Relaxed structures: InSiTe3

In InSiTe3, one In atom in 6 was replaced by Cd or Sn. All runs used one cell of 30 atoms, in which the atoms and the lattice relaxed.

Cd substituting for In in InSiTe3 (P-31m), 1 in 6, relaxed in r2SCAN+D3(BJ) (VASP):
{"group": "R32", "cell": {"a": 12.22, "c": 21.61}, "sites": [["Cd", "3a", 0, 0, 0], ["In", "6c", 0, 0, 0.3335], ["In", "9d", 0, 0.671, 0], ["Si", "18f", 0, 0.3326, 0.2799], ["Te", "18f", 0.1058, 0.8852, 0.2458], ["Te", "18f", 0.108, 0.8873, 0.5787], ["Te", "18f", 0.1085, 0.887, 0.911]]}

Cd substituting for In in InSiTe3 (P-31m), 1 in 6, relaxed in rev-vdW-DF2 (VASP):
{"group": "R32", "cell": {"a": 12.283, "c": 21.331}, "sites": [["Cd", "3a", 0, 0, 0], ["In", "6c", 0, 0, 0.333], ["In", "9d", 0, 0.6713, 0], ["Si", "18f", 0, 0.3325, 0.2788], ["Te", "18f", 0.1052, 0.8844, 0.2431], ["Te", "18f", 0.1071, 0.8872, 0.5763], ["Te", "18f", 0.1075, 0.8874, 0.9086]]}

Cd substituting for In in InSiTe3 (P-31m), 1 in 6, relaxed in BEEF-vdW (VASP):
{"group": "R32", "cell": {"a": 12.458, "c": 22.413}, "sites": [["Cd", "3b", 0, 0, 0.5], ["In", "6c", 0, 0, 0.1667], ["In", "9e", 0, 0.6713, 0.5], ["Si", "18f", 0.0003, 0.3326, 0.7813], ["Te", "18f", 0.1078, 0.886, 0.7472], ["Te", "18f", 0.11, 0.8885, 0.0802], ["Te", "18f", 0.1105, 0.5559, 0.0792]]}

Sn substituting for In in InSiTe3 (P-31m), 1 in 6, relaxed in r2SCAN+D3(BJ) (VASP):
{"group": "R32", "cell": {"a": 12.272, "c": 21.61}, "sites": [["In", "6c", 0, 0, 0.3329], ["In", "9d", 0, 0.6679, 0], ["Si", "18f", 0, 0.3337, 0.0534], ["Sn", "3a", 0, 0, 0], ["Te", "18f", 0.107, 0.8858, 0.2458], ["Te", "18f", 0.1078, 0.8875, 0.5792], ["Te", "18f", 0.1091, 0.557, 0.5772]]}

Sn substituting for In in InSiTe3 (P-31m), 1 in 6, relaxed in rev-vdW-DF2 (VASP):
{"group": "R32", "cell": {"a": 12.341, "c": 21.248}, "sites": [["In", "6c", 0, 0, 0.3329], ["In", "9d", 0, 0.6674, 0], ["Si", "18f", 0.0002, 0.3338, 0.0548], ["Sn", "3a", 0, 0, 0], ["Te", "18f", 0.1067, 0.8861, 0.2427], ["Te", "18f", 0.107, 0.8874, 0.5762], ["Te", "18f", 0.1088, 0.8859, 0.9075]]}

Sn substituting for In in InSiTe3 (P-31m), 1 in 6, relaxed in BEEF-vdW (VASP):
{"group": "R32", "cell": {"a": 12.516, "c": 22.399}, "sites": [["In", "6c", 0, 0, 0.1671], ["In", "9e", 0, 0.6681, 0.5], ["Si", "18f", 0, 0.3342, 0.4479], ["Sn", "3b", 0, 0, 0.5], ["Te", "18f", 0.1075, 0.5544, 0.0786], ["Te", "18f", 0.1088, 0.8865, 0.7472], ["Te", "18f", 0.1099, 0.8886, 0.0806]]}
